Cd3ZnTe3Se (Cm)

Cd3ZnTe3Se was derived from Cd3ZnTe4 (I-42m) by replacing 25% of the Te by Se in an ordered pattern.

Structure relaxed by PBEsol in the program GPAW. Also run on that structure: the hybrid HSE06 (VASP). Relaxed separately: the machine-learned potential PET-OMat-S.

Computing times, on virtual CPUs of a shared Intel Xeon server
Method | k-points | One run
PBEsol (GPAW) | 5×5×5 | 3.3 min on 4 CPUs
HSE06 (VASP) | 3×3×3 | not given
PET-OMat-S | n/a | under 1 s on 1 CPU
One run is the wall time to compute the 8-atom cell from scratch, at fixed geometry with those k-points, plus any analysis of its bands, orbitals and charges, which differs between methods.

Spin-orbit coupling is left out of the properties listed below, though the crystal holds Te.

Property | PBEsol | HSE06 | PET-OMat-S
Band gap (eV) | 0.66 | 1.67 | n/a
Formation energy (eV/atom) | −0.427 | n/a | −0.501
Volume per atom (Å³) | 30.69 | n/a | 32.86
Bulk modulus (GPa) | 47 | n/a | 38

In PBEsol the gap is direct; the valence edge is mainly Te p; the conduction edge is mainly Cd s and Te s.

At 0 K, PBEsol finds no imaginary vibration at the zone centre. Its PBEsol energy of mixing from Cd3ZnTe4 and Cd3ZnSe4 in the I-42m structure is +7 meV/atom.

data_Cd3ZnTe3Se
_symmetry_space_group_name_H-M 'Cm'
_symmetry_Int_Tables_number 8
_cell_length_a 8.852
_cell_length_b 8.879
_cell_length_c 7.639
_cell_angle_alpha 90
_cell_angle_beta 125.12
_cell_angle_gamma 90
loop_
_atom_site_label
_atom_site_fract_x
_atom_site_fract_y
_atom_site_fract_z
Zn1 0.4932 0 0.01
Cd1 0.0135 0 0.0063
Cd2 0.497 0.2394 0.4911
Se1 0.381 0 0.2394
Te1 0.3802 0.2377 0.7607
Te2 0.8578 0 0.2406

Zn has 1 Se at 2.46 and 3 Te at 2.62 to 2.64 Å; Cd has 1 Se at 2.65 to 2.66 and 3 Te at 2.78 to 2.82 Å.